Computed properties of MoRh3Al2 (P4/mmm)

MoRh3Al2 was modelled from WRh3Al2 (P4/mmm) by replacing W by Mo.

Our DFT code relaxed the cell in r2SCAN, with our DFT code's soft PAW datasets, plane waves to 500 eV, Gaussian smearing of 0.1 eV. A copy was also relaxed with the hybrid HSE06 (our DFT code), PBEsol (our DFT code) and the machine-learned potential MACE-MPA-0.

Computing times, on virtual CPUs of a shared AMD EPYC server
Method | k-points | One run
r2SCAN (our DFT code) | 13×13×4 | 37 s on 1 CPU
r2SCAN (VASP) | 13×13×4 | not given
PBEsol (our DFT code) | 13×13×4 | 29 s on 1 CPU
r2SCAN-L (VASP) | 13×13×4 | not given
r2SCAN (our DFT code, second run) | 13×13×4 | 23 s on 1 CPU
HSE06 (our DFT code) | 11×11×3 | 40 s on 4 CPUs
MACE-MPA-0 | n/a | under 1 s on 1 CPU
One run is the wall time to compute the 6-atom cell from scratch, at fixed geometry with those k-points, plus any analysis of its bands, orbitals and charges, which differs between methods.

HSE06 tends to make a metal's bands too wide and its moments too large, so a GGA is often nearer to measurement. The density of states is a broadened average over interpolated bands, and can be 20% or more from the value at the Fermi level itself. A review of the runs doubts the density of states, as the average over energy may be far from the value at the Fermi level itself, and can even change the other way.

The crystal is tetragonal (P4/mmm). Its primitive cell in fractional coordinates:
a, b, c = 2.868, 2.868, 9.938 Å; α, β, γ = 90°, 90°, 90°
Al 0 0 0.3433
Al 0 0 0.6567
Rh 0.5 0.5 0.5
Rh 0.5 0.5 0.1879
Rh 0.5 0.5 0.8121
Mo 0 0 0

Formation energy (eV/atom): r2SCAN gives −0.811, HSE06 gives −0.950, PBEsol gives −0.764, MACE-MPA-0 gives −0.762
Volume per atom (Å³): r2SCAN gives 13.62, HSE06 gives 13.44, PBEsol gives 13.49, MACE-MPA-0 gives 13.89
Bulk modulus (GPa): HSE06 gives 248, PBEsol gives 240, MACE-MPA-0 gives 229
Density of states at E_F (states/eV per atom): r2SCAN gives 0.35, HSE06 gives 0.19, PBEsol gives 0.39
Shear modulus (GPa): HSE06 gives 146, PBEsol gives 135, MACE-MPA-0 gives 120
Debye temperature from elasticity (K): HSE06 gives 547, PBEsol gives 527, MACE-MPA-0 gives 500

It has no band gap in r2SCAN, and the states at the Fermi level are mainly Rh d and Mo d. It has none in HSE06 either.

At 0 K, PBEsol finds no imaginary vibration at the zone centre, though MACE-MPA-0 finds it unstable, with imaginary vibration in a supercell of 24 atoms (down to 81i cm⁻¹).